Relaxed structures: Y10Ga3Bi3

In Y10Ga3Bi3, one Y atom in 20 (next to 3 Bi, 2 Ga and 10 Y) was replaced by Sc, Zr or Lu. All runs used one cell of 32 atoms, in which the atoms and the lattice relaxed.

Y10Ga3Bi3 (P-62m), relaxed in r2SCAN:
{"group": "P-62m", "cell": {"a": 8.836, "c": 6.586}, "sites": [["Bi", "3g", 0, 0.6021, 0.5], ["Ga", "3f", 0, 0.3923, 0], ["Y", "3f", 0, 0.7599, 0], ["Y", "3g", 0, 0.238, 0.5], ["Y", "4h", "1/3", "2/3", 0.2358]]}

Y10Ga3Bi3 (P-62m), relaxed in PBEsol:
{"group": "P-62m", "cell": {"a": 8.755, "c": 6.465}, "sites": [["Bi", "3g", 0, 0.3987, 0.5], ["Ga", "3f", 0, 0.6065, 0], ["Y", "3f", 0, 0.2391, 0], ["Y", "3g", 0, 0.7626, 0.5], ["Y", "4h", "1/3", "2/3", 0.2371]]}

Y10Ga3Bi3 (P-62m), relaxed in HSE06:
{"group": "P-62m", "cell": {"a": 8.83, "c": 6.581}, "sites": [["Bi", "3g", 0, 0.3984, 0.5], ["Ga", "3f", 0, 0.6069, 0], ["Y", "3f", 0, 0.2398, 0], ["Y", "3g", 0, 0.7626, 0.5], ["Y", "4h", "1/3", "2/3", 0.2367]]}

Y10Ga3Bi3 (P-62m), relaxed in HISS:
{"group": "P-62m", "cell": {"a": 8.819, "c": 6.585}, "sites": [["Bi", "3g", 0, 0.3984, 0.5], ["Ga", "3f", 0, 0.607, 0], ["Y", "3f", 0, 0.2402, 0], ["Y", "3g", 0, 0.7624, 0.5], ["Y", "4h", "1/3", "2/3", 0.2363]]}

Sc substituting for Y (next to 3 Bi, 2 Ga and 10 Y) in Y10Ga3Bi3 (P-62m), 1 in 20, relaxed in r2SCAN:
{"group": "Amm2", "cell": {"a": 13.157, "b": 15.228, "c": 8.816}, "sites": [["Bi", "2a", 0, 0, 0.3986], ["Bi", "2b", 0.5, 0, 0.4033], ["Bi", "4d", 0, 0.1991, 0.8008], ["Bi", "4e", 0.5, 0.1943, 0.8003], ["Ga", "4c", 0.2503, 0, 0.6063], ["Ga", "8f", 0.2505, 0.1963, 0.1959], ["Sc", "2b", 0.5, 0, 0.7619], ["Y", "2a", 0, 0, 0.7625], ["Y", "4c", 0.2496, 0, 0.2412], ["Y", "4d", 0, 0.1189, 0.1186], ["Y", "4e", 0.5, 0.1179, 0.1196], ["Y", "8f", 0.1326, 0.1671, 0.5003], ["Y", "8f", 0.2521, 0.1192, 0.8795], ["Y", "8f", 0.3687, 0.1672, 0.4995]]}

Sc substituting for Y (next to 3 Bi, 2 Ga and 10 Y) in Y10Ga3Bi3 (P-62m), 1 in 20, relaxed in PBEsol:
{"group": "Amm2", "cell": {"a": 12.917, "b": 15.089, "c": 8.737}, "sites": [["Bi", "2a", 0, 0, 0.3991], ["Bi", "2b", 0.5, 0, 0.4048], ["Bi", "4d", 0, 0.1996, 0.8005], ["Bi", "4e", 0.5, 0.1945, 0.8], ["Ga", "4c", 0.251, 0, 0.6051], ["Ga", "8f", 0.2502, 0.1969, 0.1964], ["Sc", "2b", 0.5, 0, 0.7621], ["Y", "2a", 0, 0, 0.7631], ["Y", "4c", 0.2496, 0, 0.2401], ["Y", "4d", 0, 0.1186, 0.1183], ["Y", "4e", 0.5, 0.1176, 0.1198], ["Y", "8f", 0.1319, 0.1668, 0.5004], ["Y", "8f", 0.2518, 0.1186, 0.88], ["Y", "8f", 0.3692, 0.1677, 0.499]]}

Sc substituting for Y (next to 3 Bi, 2 Ga and 10 Y) in Y10Ga3Bi3 (P-62m), 1 in 20, relaxed in HSE06:
{"group": "Amm2", "cell": {"a": 13.143, "b": 15.222, "c": 8.809}, "sites": [["Bi", "2a", 0, 0, 0.4037], ["Bi", "2b", 0.5, 0, 0.3991], ["Bi", "4d", 0, 0.1948, 0.7999], ["Bi", "4e", 0.5, 0.1994, 0.8006], ["Ga", "4c", 0.2494, 0, 0.6055], ["Ga", "8f", 0.2496, 0.1966, 0.1963], ["Sc", "2a", 0, 0, 0.7628], ["Y", "2b", 0.5, 0, 0.763], ["Y", "4c", 0.2504, 0, 0.2409], ["Y", "4d", 0, 0.1176, 0.1193], ["Y", "4e", 0.5, 0.1186, 0.1184], ["Y", "8f", 0.131, 0.1672, 0.4993], ["Y", "8f", 0.2479, 0.1191, 0.8796], ["Y", "8f", 0.3679, 0.167, 0.5003]]}

Zr substituting for Y (next to 3 Bi, 2 Ga and 10 Y) in Y10Ga3Bi3 (P-62m), 1 in 20, relaxed in r2SCAN:
{"group": "Amm2", "cell": {"a": 13.091, "b": 15.245, "c": 8.816}, "sites": [["Bi", "2a", 0, 0, 0.3988], ["Bi", "2b", 0.5, 0, 0.4005], ["Bi", "4d", 0, 0.1991, 0.8014], ["Bi", "4e", 0.5, 0.1953, 0.7996], ["Ga", "4c", 0.2547, 0, 0.608], ["Ga", "8f", 0.2512, 0.1961, 0.1956], ["Y", "2a", 0, 0, 0.7636], ["Y", "4c", 0.2499, 0, 0.2419], ["Y", "4d", 0, 0.1191, 0.1191], ["Y", "4e", 0.5, 0.118, 0.1166], ["Y", "8f", 0.1327, 0.1666, 0.5011], ["Y", "8f", 0.2531, 0.1197, 0.879], ["Y", "8f", 0.3702, 0.1666, 0.5003], ["Zr", "2b", 0.5, 0, 0.76]]}

Zr substituting for Y (next to 3 Bi, 2 Ga and 10 Y) in Y10Ga3Bi3 (P-62m), 1 in 20, relaxed in PBEsol:
{"group": "Amm2", "cell": {"a": 12.856, "b": 15.103, "c": 8.736}, "sites": [["Bi", "2a", 0, 0, 0.4032], ["Bi", "2b", 0.5, 0, 0.399], ["Bi", "4d", 0, 0.195, 0.7991], ["Bi", "4e", 0.5, 0.1997, 0.8013], ["Ga", "4c", 0.2437, 0, 0.607], ["Ga", "8f", 0.2492, 0.1967, 0.1962], ["Y", "2b", 0.5, 0, 0.764], ["Y", "4c", 0.2502, 0, 0.2409], ["Y", "4d", 0, 0.1175, 0.1175], ["Y", "4e", 0.5, 0.1189, 0.1187], ["Y", "8f", 0.1295, 0.1678, 0.4993], ["Y", "8f", 0.2471, 0.119, 0.8794], ["Y", "8f", 0.368, 0.166, 0.5015], ["Zr", "2a", 0, 0, 0.7597]]}

Zr substituting for Y (next to 3 Bi, 2 Ga and 10 Y) in Y10Ga3Bi3 (P-62m), 1 in 20, relaxed in HSE06:
{"group": "Amm2", "cell": {"a": 13.082, "b": 15.231, "c": 8.807}, "sites": [["Bi", "2a", 0, 0, 0.4006], ["Bi", "2b", 0.5, 0, 0.3994], ["Bi", "4d", 0, 0.1956, 0.7993], ["Bi", "4e", 0.5, 0.1993, 0.8012], ["Ga", "4c", 0.2452, 0, 0.6072], ["Ga", "8f", 0.2489, 0.1965, 0.1961], ["Y", "2b", 0.5, 0, 0.764], ["Y", "4c", 0.25, 0, 0.2415], ["Y", "4d", 0, 0.1179, 0.1157], ["Y", "4e", 0.5, 0.1189, 0.1188], ["Y", "8f", 0.1293, 0.1664, 0.5005], ["Y", "8f", 0.2471, 0.1196, 0.8792], ["Y", "8f", 0.3679, 0.1666, 0.5013], ["Zr", "2a", 0, 0, 0.7604]]}

Lu substituting for Y (next to 3 Bi, 2 Ga and 10 Y) in Y10Ga3Bi3 (P-62m), 1 in 20, relaxed in r2SCAN:
{"group": "Amm2", "cell": {"a": 13.157, "b": 15.275, "c": 8.826}, "sites": [["Bi", "2a", 0, 0, 0.4004], ["Bi", "2b", 0.5, 0, 0.3982], ["Bi", "4d", 0, 0.1975, 0.8006], ["Bi", "4e", 0.5, 0.199, 0.801], ["Ga", "4c", 0.2497, 0, 0.607], ["Ga", "8f", 0.2498, 0.1961, 0.1959], ["Lu", "2a", 0, 0, 0.7632], ["Y", "2b", 0.5, 0, 0.7623], ["Y", "4c", 0.2504, 0, 0.2408], ["Y", "4d", 0, 0.1182, 0.119], ["Y", "4e", 0.5, 0.119, 0.1189], ["Y", "8f", 0.1319, 0.1669, 0.4996], ["Y", "8f", 0.2487, 0.1195, 0.8796], ["Y", "8f", 0.3677, 0.1669, 0.5001]]}

Lu substituting for Y (next to 3 Bi, 2 Ga and 10 Y) in Y10Ga3Bi3 (P-62m), 1 in 20, relaxed in PBEsol:
{"group": "Amm2", "cell": {"a": 12.917, "b": 15.137, "c": 8.747}, "sites": [["Bi", "2a", 0, 0, 0.4011], ["Bi", "2b", 0.5, 0, 0.3989], ["Bi", "4d", 0, 0.1981, 0.8002], ["Bi", "4e", 0.5, 0.1994, 0.8006], ["Ga", "4c", 0.2496, 0, 0.6059], ["Ga", "8f", 0.2499, 0.1967, 0.1965], ["Lu", "2a", 0, 0, 0.7639], ["Y", "2b", 0.5, 0, 0.7629], ["Y", "4c", 0.2504, 0, 0.2397], ["Y", "4d", 0, 0.118, 0.1187], ["Y", "4e", 0.5, 0.1187, 0.1186], ["Y", "8f", 0.1313, 0.167, 0.4996], ["Y", "8f", 0.2489, 0.119, 0.8802], ["Y", "8f", 0.3684, 0.1668, 0.5002]]}

Lu substituting for Y (next to 3 Bi, 2 Ga and 10 Y) in Y10Ga3Bi3 (P-62m), 1 in 20, relaxed in HSE06:
{"group": "Amm2", "cell": {"a": 13.149, "b": 15.273, "c": 8.823}, "sites": [["Bi", "2a", 0, 0, 0.4002], ["Bi", "2b", 0.5, 0, 0.3986], ["Bi", "4d", 0, 0.1983, 0.8004], ["Bi", "4e", 0.5, 0.1992, 0.8008], ["Ga", "4c", 0.25, 0, 0.6063], ["Ga", "8f", 0.2499, 0.1965, 0.1964], ["Lu", "2a", 0, 0, 0.7642], ["Y", "2b", 0.5, 0, 0.7627], ["Y", "4c", 0.2504, 0, 0.2404], ["Y", "4d", 0, 0.1181, 0.1187], ["Y", "4e", 0.5, 0.1187, 0.1187], ["Y", "8f", 0.1316, 0.1668, 0.4996], ["Y", "8f", 0.2491, 0.1196, 0.8798], ["Y", "8f", 0.3683, 0.1669, 0.5001]]}

Lu substituting for Y (next to 3 Bi, 2 Ga and 10 Y) in Y10Ga3Bi3 (P-62m), 1 in 20, relaxed in HISS:
{"group": "Amm2", "cell": {"a": 13.157, "b": 15.253, "c": 8.81}, "sites": [["Bi", "2a", 0, 0, 0.4003], ["Bi", "2b", 0.5, 0, 0.3987], ["Bi", "4d", 0, 0.1982, 0.8003], ["Bi", "4e", 0.5, 0.1992, 0.8007], ["Ga", "4c", 0.25, 0, 0.6064], ["Ga", "8f", 0.2499, 0.1964, 0.1963], ["Lu", "2a", 0, 0, 0.764], ["Y", "2b", 0.5, 0, 0.7625], ["Y", "4c", 0.2504, 0, 0.2408], ["Y", "4d", 0, 0.1182, 0.1189], ["Y", "4e", 0.5, 0.1188, 0.1188], ["Y", "8f", 0.1317, 0.1668, 0.4996], ["Y", "8f", 0.249, 0.1198, 0.8796], ["Y", "8f", 0.3681, 0.1669, 0.5001]]}
